Trigonal Ti4Se3Te5 from first principles

This crystal was built from Mo4Se3Te5 (P3m1; itself made from MoTe2 by substitution) by replacing Mo by Ti.

The geometry is from rev-vdW-DF2 (VASP, 500 eV cutoff) under symmetry constraints.

Computing times, on virtual CPUs of a shared server
Method | k-points | One run
rev-vdW-DF2 (VASP) | 11×11×1 | 4.1 min on 16 CPUs
One run is the wall time to compute the 12-atom cell from scratch, at fixed geometry with those k-points, plus any analysis of its bands, orbitals and charges, which differs between methods.

The density of states is a broadened average over interpolated bands, and can be 20% or more from the value at the Fermi level itself.

The crystal is trigonal (P3m1). Its primitive cell in extended XYZ format, in Å:
12
Lattice="3.1556 0 -1.8219 -3.1556 0 -1.8219 0 26.4245 0" pbc="T T T"
Se 0 21.347 0
Se -1.052 14.809 -1.822
Se 0 11.752 0
Ti -1.052 22.809 -1.822
Ti 0 16.271 0
Ti -1.052 10.294 -1.822
Ti 0 3.337 0
Te -1.052 18.155 -1.822
Te 0 24.688 0
Te -1.052 5.136 -1.822
Te 0 8.413 0
Te -1.052 1.537 -1.822

Formation energy (eV/atom): rev-vdW-DF2 gives −0.767
Volume per atom (Å³): rev-vdW-DF2 gives 25.32
Density of states within 0.4 eV of E_F (states/eV per atom): rev-vdW-DF2 gives 0.61

It has no band gap in rev-vdW-DF2, and the states at the Fermi level are mainly Ti d and Te p.